Relaxed structures: Sn5Ge11

Biaxial strain was applied to Sn5Ge11 in the (001) plane. Positive strain is tensile. Indices refer to the conventional cell of the ordered crystal (Pm). On the hexagonal axes of the simpler crystal in which Ge and Sn aren't told apart, (001) is of the type {0001}. The atoms and the rest of the lattice relaxed, so that the only stress is the imposed one.

Sn5Ge11 (Pm), -0.8% biaxial strain in the (001) plane, relaxed in r2SCAN (VASP):
{"group": "Pm", "cell": {"a": 7.241, "b": 4.18, "c": 13.87, "beta": 90.06}, "sites": [["Ge", "1a", 0.0034, 0, 0.5928], ["Ge", "1a", 0.0034, 0, 0.4145], ["Ge", "1a", 0.3343, 0, 0.3534], ["Ge", "1a", 0.3382, 0, 0.1737], ["Ge", "1a", 0.6648, 0, 0.6398], ["Ge", "1b", 0.1703, 0.5, 0.6475], ["Ge", "1b", 0.1784, 0.5, 0.8269], ["Ge", "1b", 0.4829, 0.5, 0.9004], ["Ge", "1b", 0.4974, 0.5, 0.4103], ["Ge", "1b", 0.4976, 0.5, 0.5873], ["Ge", "1b", 0.833, 0.5, 0.364], ["Sn", "1a", 0.0127, 0, 0.8957], ["Sn", "1a", 0.0169, 0, 0.0956], ["Sn", "1a", 0.6518, 0, 0.8317], ["Sn", "1b", 0.4849, 0.5, 0.0922], ["Sn", "1b", 0.8301, 0.5, 0.1742]]}

Sn5Ge11 (Pm), -0.8% biaxial strain in the (001) plane, relaxed in PBEsol (VASP):
{"group": "Pm", "cell": {"a": 7.217, "b": 4.171, "c": 13.853, "beta": 90.01}, "sites": [["Ge", "1a", 0.0037, 0, 0.5856], ["Ge", "1a", 0.0042, 0, 0.4072], ["Ge", "1a", 0.3348, 0, 0.6463], ["Ge", "1a", 0.3376, 0, 0.8259], ["Ge", "1a", 0.6652, 0, 0.3605], ["Ge", "1b", 0.1704, 0.5, 0.3525], ["Ge", "1b", 0.1793, 0.5, 0.1733], ["Ge", "1b", 0.4837, 0.5, 0.0997], ["Ge", "1b", 0.4972, 0.5, 0.5895], ["Ge", "1b", 0.4981, 0.5, 0.4125], ["Ge", "1b", 0.8331, 0.5, 0.6356], ["Sn", "1a", 0.0135, 0, 0.1039], ["Sn", "1a", 0.0162, 0, 0.9046], ["Sn", "1a", 0.6529, 0, 0.1686], ["Sn", "1b", 0.4828, 0.5, 0.9088], ["Sn", "1b", 0.8273, 0.5, 0.8254]]}

Sn5Ge11 (Pm), +0.8% biaxial strain in the (001) plane, relaxed in r2SCAN (VASP):
{"group": "Pm", "cell": {"a": 7.358, "b": 4.247, "c": 13.792, "beta": 90.05}, "sites": [["Ge", "1a", 0.0032, 0, 0.4136], ["Ge", "1a", 0.0032, 0, 0.5931], ["Ge", "1a", 0.3348, 0, 0.3538], ["Ge", "1a", 0.3376, 0, 0.1727], ["Ge", "1a", 0.6646, 0, 0.6398], ["Ge", "1b", 0.1704, 0.5, 0.6471], ["Ge", "1b", 0.1785, 0.5, 0.8279], ["Ge", "1b", 0.4826, 0.5, 0.8998], ["Ge", "1b", 0.4979, 0.5, 0.588], ["Ge", "1b", 0.4979, 0.5, 0.4099], ["Ge", "1b", 0.833, 0.5, 0.3639], ["Sn", "1a", 0.0131, 0, 0.8951], ["Sn", "1a", 0.0168, 0, 0.0967], ["Sn", "1a", 0.652, 0, 0.8332], ["Sn", "1b", 0.4844, 0.5, 0.0931], ["Sn", "1b", 0.8299, 0.5, 0.1724]]}

Sn5Ge11 (Pm), +0.8% biaxial strain in the (001) plane, relaxed in PBEsol (VASP):
{"group": "Pm", "cell": {"a": 7.334, "b": 4.238, "c": 13.75, "beta": 90.06}, "sites": [["Ge", "1a", 0.0029, 0, 0.4134], ["Ge", "1a", 0.0035, 0, 0.5932], ["Ge", "1a", 0.3344, 0, 0.3543], ["Ge", "1a", 0.3384, 0, 0.1731], ["Ge", "1a", 0.6651, 0, 0.6396], ["Ge", "1b", 0.1702, 0.5, 0.6468], ["Ge", "1b", 0.1783, 0.5, 0.8277], ["Ge", "1b", 0.4827, 0.5, 0.8997], ["Ge", "1b", 0.4976, 0.5, 0.4098], ["Ge", "1b", 0.4981, 0.5, 0.5883], ["Ge", "1b", 0.8327, 0.5, 0.364], ["Sn", "1a", 0.0134, 0, 0.8952], ["Sn", "1a", 0.0172, 0, 0.0967], ["Sn", "1a", 0.6524, 0, 0.8333], ["Sn", "1b", 0.4837, 0.5, 0.0927], ["Sn", "1b", 0.8293, 0.5, 0.1722]]}

Sn5Ge11 (Pm), +1.6% biaxial strain in the (001) plane, relaxed in r2SCAN (VASP):
{"group": "Pm", "cell": {"a": 7.416, "b": 4.281, "c": 13.754, "beta": 90.05}, "sites": [["Ge", "1a", 0.003, 0, 0.4133], ["Ge", "1a", 0.0033, 0, 0.5932], ["Ge", "1a", 0.3348, 0, 0.354], ["Ge", "1a", 0.3377, 0, 0.1722], ["Ge", "1a", 0.6646, 0, 0.6397], ["Ge", "1b", 0.1704, 0.5, 0.6469], ["Ge", "1b", 0.1783, 0.5, 0.8284], ["Ge", "1b", 0.4824, 0.5, 0.8995], ["Ge", "1b", 0.498, 0.5, 0.5883], ["Ge", "1b", 0.498, 0.5, 0.4096], ["Ge", "1b", 0.8329, 0.5, 0.3639], ["Sn", "1a", 0.0132, 0, 0.8949], ["Sn", "1a", 0.017, 0, 0.0973], ["Sn", "1a", 0.6521, 0, 0.8339], ["Sn", "1b", 0.4844, 0.5, 0.0935], ["Sn", "1b", 0.8301, 0.5, 0.1715]]}

Sn5Ge11 (Pm), +1.6% biaxial strain in the (001) plane, relaxed in PBEsol (VASP):
{"group": "Pm", "cell": {"a": 7.392, "b": 4.272, "c": 13.709, "beta": 90.06}, "sites": [["Ge", "1a", 0.0027, 0, 0.4131], ["Ge", "1a", 0.0033, 0, 0.5935], ["Ge", "1a", 0.3345, 0, 0.3546], ["Ge", "1a", 0.338, 0, 0.1725], ["Ge", "1a", 0.665, 0, 0.6395], ["Ge", "1b", 0.1703, 0.5, 0.6465], ["Ge", "1b", 0.1784, 0.5, 0.8283], ["Ge", "1b", 0.4828, 0.5, 0.8994], ["Ge", "1b", 0.4979, 0.5, 0.4095], ["Ge", "1b", 0.4982, 0.5, 0.5886], ["Ge", "1b", 0.8328, 0.5, 0.364], ["Sn", "1a", 0.0136, 0, 0.8947], ["Sn", "1a", 0.017, 0, 0.0971], ["Sn", "1a", 0.6525, 0, 0.8341], ["Sn", "1b", 0.4835, 0.5, 0.0932], ["Sn", "1b", 0.8293, 0.5, 0.1713]]}

Sn5Ge11 (Pm), +1.6% biaxial strain in the (001) plane, other dimensions held, relaxed in r2SCAN (VASP):
{"group": "Pm", "cell": {"a": 7.416, "b": 4.281, "c": 13.83, "beta": 90.05}, "sites": [["Ge", "1a", 0.003, 0, 0.4135], ["Ge", "1a", 0.0033, 0, 0.5931], ["Ge", "1a", 0.3348, 0, 0.3537], ["Ge", "1a", 0.3375, 0, 0.1722], ["Ge", "1a", 0.6646, 0, 0.6398], ["Ge", "1b", 0.1704, 0.5, 0.6472], ["Ge", "1b", 0.1784, 0.5, 0.8283], ["Ge", "1b", 0.4826, 0.5, 0.8997], ["Ge", "1b", 0.4979, 0.5, 0.5881], ["Ge", "1b", 0.4979, 0.5, 0.4098], ["Ge", "1b", 0.8329, 0.5, 0.3637], ["Sn", "1a", 0.0132, 0, 0.8951], ["Sn", "1a", 0.0168, 0, 0.097], ["Sn", "1a", 0.6521, 0, 0.8337], ["Sn", "1b", 0.4845, 0.5, 0.0933], ["Sn", "1b", 0.8301, 0.5, 0.1718]]}

Sn5Ge11 (Pm), +1.6% biaxial strain in the (001) plane, other dimensions held, relaxed in PBEsol (VASP):
{"group": "Pm", "cell": {"a": 7.392, "b": 4.272, "c": 13.794, "beta": 90.05}, "sites": [["Ge", "1a", 0.0027, 0, 0.4134], ["Ge", "1a", 0.0033, 0, 0.5933], ["Ge", "1a", 0.3344, 0, 0.3543], ["Ge", "1a", 0.3379, 0, 0.1726], ["Ge", "1a", 0.6649, 0, 0.6397], ["Ge", "1b", 0.1703, 0.5, 0.6468], ["Ge", "1b", 0.1786, 0.5, 0.8281], ["Ge", "1b", 0.4829, 0.5, 0.8997], ["Ge", "1b", 0.4978, 0.5, 0.4097], ["Ge", "1b", 0.4981, 0.5, 0.5883], ["Ge", "1b", 0.8327, 0.5, 0.3638], ["Sn", "1a", 0.0137, 0, 0.895], ["Sn", "1a", 0.0169, 0, 0.0968], ["Sn", "1a", 0.6526, 0, 0.8338], ["Sn", "1b", 0.4836, 0.5, 0.0931], ["Sn", "1b", 0.8295, 0.5, 0.1716]]}
